Computed properties of LuCo3P2 (P6/mmm)

This crystal was modelled from HfCo3B2 (P6/mmm) by replacing B by P, then replacing Hf by Lu.

PBE: plane-wave DFT (VASP), gave the structure
PET-OMat-S: machine-learned potential, relaxed for itself
r2SCAN: meta-GGA DFT (VASP), at the PBE geometry

Computing times, on virtual CPUs of a shared server
Method | k-points | One run
PBE (VASP) | 9×9×11 | 3.8 min on 1 CPU
r2SCAN (VASP) | 9×9×11 | 4.8 min on 6 CPUs
PET-OMat-S | n/a | under 1 s on 1 CPU
One run is the wall time to compute the 6-atom cell from scratch, at fixed geometry with those k-points, plus any analysis of its bands, orbitals and charges, which differs between methods.

The density of states is a broadened average over interpolated bands, and can be 20% or more from the value at the Fermi level itself. The formation energy's elemental references include orthorhombic P. The spins were started parallel, and another order may lie lower.

Property | PBE | PET-OMat-S | r2SCAN
Formation energy (eV/atom) | −0.787 | −0.794 | n/a
Spin moment per atom (μB) | 0.05 | n/a | 0.05
Volume per atom (Å³) | 12.87 | 12.85 | n/a
Bulk modulus (GPa) | n/a | 175 | n/a
Density of states at E_F (states/eV per atom) | 0.63 | n/a | 0.52

It has no band gap in PBE, and the states at the Fermi level are mainly Co d.

At 0 K, PET-OMat-S finds no imaginary vibration in a supercell of 48 atoms.

The crystal is hexagonal, P6/mmm (No. 191), with a = 5.094 Å, c = 3.435 Å. Its sites are P 2c (1/3, 2/3, 0); Co 3g (0, 1/2, 1/2); Lu 1a (0, 0, 0).